Crystal record: Ag2Au2TeSe (Cmm2)

Ag2Au2TeSe was modelled from Ag4SSe (P1) by replacing S by Te, then replacing 50% of the Ag by Au in an ordered pattern.

r2SCAN+D3(BJ): meta-GGA DFT (our DFT code), gave the structure
HSE06+D3(BJ): hybrid DFT (VASP), at the r2SCAN+D3(BJ) geometry
rVV10: plane-wave DFT (our DFT code), relaxed for itself

Computing times, on virtual CPUs of a shared AMD EPYC server
Method | k-points | One run
r2SCAN+D3(BJ) (our DFT code) | 8×6×6 | 2 min on 1 CPU
r2SCAN+D3(BJ) (VASP) | 8×6×6 | not given
rVV10 (our DFT code) | 8×6×6 | 88 s on 1 CPU
r2SCAN+rVV10 (VASP) | 8×6×6 | not given
HSE06+D3(BJ) (VASP) | 8×6×6 | not given
M06-SX (VASP) | 8×6×6 | not given
One run is the wall time to compute the 6-atom cell from scratch, at fixed geometry with those k-points, plus any analysis of its bands, orbitals and charges, which differs between methods. HSE06+D3(BJ) (VASP) takes its exact exchange from every second k-point along each axis. M06-SX (VASP) takes its exact exchange from every second k-point along each axis.

A machine-learned potential finds that this structure, once disturbed, distorts and gains at least 31 meV per atom. Spin-orbit coupling is left out of the properties listed below, though the crystal holds Te.

Orthorhombic, Cmm2 (No. 35), with a = 7.795 Å, b = 8.453 Å, c = 4.613 Å
Te 2b (0, 1/2, 0.373)
Se 2a (0, 0, 0.652)
Au 4d (0.243, 0, 0.003)
Ag 4e (0, 0.255, 0.977)

At 0 K, r2SCAN+D3(BJ) finds no imaginary vibration at the zone centre, though vdW-DF3-opt1 in the program Quantum ESPRESSO finds a vibration that is very soft or unstable.

Property | Method and value
Band gap (eV) | r2SCAN+D3(BJ) gives 0.35, HSE06+D3(BJ) gives 0.72, rVV10 gives 0.25
Formation energy (eV/atom) | r2SCAN+D3(BJ) gives −0.046, rVV10 gives −0.014
Volume per atom (Å³) | r2SCAN+D3(BJ) gives 25.33, rVV10 gives 26.61
Bulk modulus (GPa) | rVV10 gives 28
Harmonic-mean electron mass (m_e) | r2SCAN+D3(BJ) gives 0.159
Harmonic-mean hole mass (m_e) | r2SCAN+D3(BJ) gives 0.27

In r2SCAN+D3(BJ) the gap is indirect; the conduction edge is mainly Au p and Ag p. LDA in the program VASP disagrees on the volume per atom, giving 23.32 Å³.